Relaxed structures: ZnSnSbBi

In ZnSnSbBi, every Zn atom was replaced by Mg or Hg. Each began in the structure of ZnSnSbBi, and the atoms and the lattice relaxed within its symmetry.

ZnSnSbBi (R3m), relaxed in r2SCAN (our DFT code):
{"group": "R3m", "cell": {"a": 4.549, "c": 22.144}, "sites": [["Bi", "3a", 0, 0, 0.6427], ["Sb", "3a", 0, 0, 0.1226], ["Sn", "3a", 0, 0, 0.512], ["Zn", "3a", 0, 0, 0.9998]]}

ZnSnSbBi (R3m), relaxed in PBEsol (our DFT code):
{"group": "R3m", "cell": {"a": 4.53, "c": 21.927}, "sites": [["Bi", "3a", 0, 0, 0.6437], ["Sb", "3a", 0, 0, 0.122], ["Sn", "3a", 0, 0, 0.5118], ["Zn", "3a", 0, 0, 0.9994]]}

ZnSnSbBi (R3m), relaxed in LDA (CP2K):
{"group": "R3m", "cell": {"a": 4.474, "c": 21.744}, "sites": [["Bi", "3a", 0, 0, 0.6429], ["Sb", "3a", 0, 0, 0.1224], ["Sn", "3a", 0, 0, 0.512], ["Zn", "3a", 0, 0, 0.9997]]}

MgSnSbBi (R3m), relaxed in PBEsol (our DFT code):
{"group": "R3m", "cell": {"a": 4.697, "c": 22.33}, "sites": [["Bi", "3a", 0, 0, 0.36], ["Mg", "3a", 0, 0, 0.002], ["Sb", "3a", 0, 0, 0.8731], ["Sn", "3a", 0, 0, 0.4879]]}

MgSnSbBi (R3m), relaxed in LDA (CP2K):
{"group": "R3m", "cell": {"a": 4.641, "c": 22.244}, "sites": [["Bi", "3a", 0, 0, 0.3614], ["Mg", "3a", 0, 0, 0.0014], ["Sb", "3a", 0, 0, 0.8725], ["Sn", "3a", 0, 0, 0.4877]]}

HgSnSbBi (R3m), unstable to distortion according to a learned potential, relaxed in PBEsol (our DFT code):
{"group": "R3m", "cell": {"a": 4.7, "c": 22.807}, "sites": [["Bi", "3a", 0, 0, 0.6376], ["Hg", "3a", 0, 0, 0.002], ["Sb", "3a", 0, 0, 0.1271], ["Sn", "3a", 0, 0, 0.5103]]}
